Computed properties of Pt5NiPd4 (P4/mmm)

This crystal was built from Pt5NiCu4 (P4/mmm) by replacing Cu by Pd.

Structure relaxed by PBEsol in the program VASP. Also run on that structure: TASK (VASP) and all-electron LDA (FLEUR). Relaxed separately: the machine-learned potential PET-OMat-S.

Computing times, on virtual CPUs of a shared Intel Xeon server
Method | k-points | One run
PBEsol (VASP) | 11×11×2 | not given
LDA (FLEUR) | 11×11×2 | 26 min on 8 CPUs
TASK (VASP) | 11×11×2 | not given
PET-OMat-S | n/a | under 1 s on 1 CPU
PBEsol+DMFT (w2dynamics) | 12×12×2 | not given
One run is the wall time to compute the 10-atom cell from scratch, at fixed geometry with those k-points, plus any analysis of its bands, orbitals and charges, which differs between methods. DMFT's k-points and times are for primitive cells, which can have fewer atoms, and one run covers its bands and all the iterations of its loop.

Optical values are for the mean permittivity over polarisations, from direct transitions, broadened by 0.1 eV or more, and lack excitons, local fields and phonons. They have a k-mesh of their own (16×16×4), which can leave them a few per cent off. Free electrons have Gaussian fillings of 0.2 eV here, and an assumed damping of 0.1 eV. In tests on known metals, the reflectance of orange or red light was typically 5 points off, but up to 30 in coloured ones such as copper and gold. In tests on known crystals, the index and extinction at 193 nm were typically 0.1 off, and at times 0.6. TASK is a meta-GGA for band gaps, whose exchange depends strongly on the kinetic energy density, with LDA correlation. The density of states is a broadened average over interpolated bands, and can be 20% or more from the value at the Fermi level itself. The spins were started parallel, and another order may lie lower.

Property | Method and value
Formation energy (eV/atom) | PBEsol gives −0.046, PET-OMat-S gives −0.062
Spin moment per atom (μB) | PBEsol gives 0.15, TASK gives 0.45, LDA gives 0.00
Volume per atom (Å³) | PBEsol gives 14.33, PET-OMat-S gives 14.97
Reflectance at 589 nm (%) | PBEsol gives 75.2
Refractive index at 589 nm | PBEsol gives 1.92
Extinction coefficient at 193 nm | PBEsol gives 1.47
Bulk modulus (GPa) | PET-OMat-S gives 205
Density of states at E_F (states/eV per atom) | PBEsol gives 1.70, TASK gives 1.14, LDA gives 1.82

It has no band gap in PBEsol, and the states at the Fermi level are mainly Pt d and Pd d. Dynamical mean-field theory (PBEsol+DMFT in w2dynamics; U = 8.5 eV and J = 0.93 eV on Ni d; U = 5.1 eV and J = 0.7 eV on Pd d) describes the paramagnet at 600 K. Such results depend on U and J. The paramagnet is a Fermi liquid. It has a mass enhancement of 1.2 and no large unscreened d moment.

At 0 K, PET-OMat-S finds no imaginary vibration in a supercell of 40 atoms.

{"space_group": "P4/mmm (No. 123)", "abc_angstrom": [2.741, 2.741, 19.081], "angles": [90, 90, 90], "sites": [["Ni", "1a", 0, 0, 0], ["Pd", "2g", 0, 0, 0.1927], ["Pd", "2g", 0, 0, 0.3978], ["Pt", "1d", 0.5, 0.5, 0.5], ["Pt", "2h", 0.5, 0.5, 0.0893], ["Pt", "2h", 0.5, 0.5, 0.2956]]}